Relaxed structures: WMoS3Se

In WMoS3Se, every W atom was replaced by Ti, Nb, Ta or Re. Each began in the structure of WMoS3Se, and the atoms and the lattice relaxed within its symmetry.

TiMoS3Se (P3m1), held on the lattice of WMoS3Se, relaxed in PBE+D3(BJ) (VASP):
{"group": "P3m1", "cell": {"a": 3.181, "c": 12.276}, "sites": [["Mo", "1c", "2/3", "1/3", 0.7422], ["S", "1b", "1/3", "2/3", 0.6171], ["S", "1c", "2/3", "1/3", 0.1271], ["S", "1c", "2/3", "1/3", 0.3777], ["Se", "1b", "1/3", "2/3", 0.883], ["Ti", "1b", "1/3", "2/3", 0.2528]]}
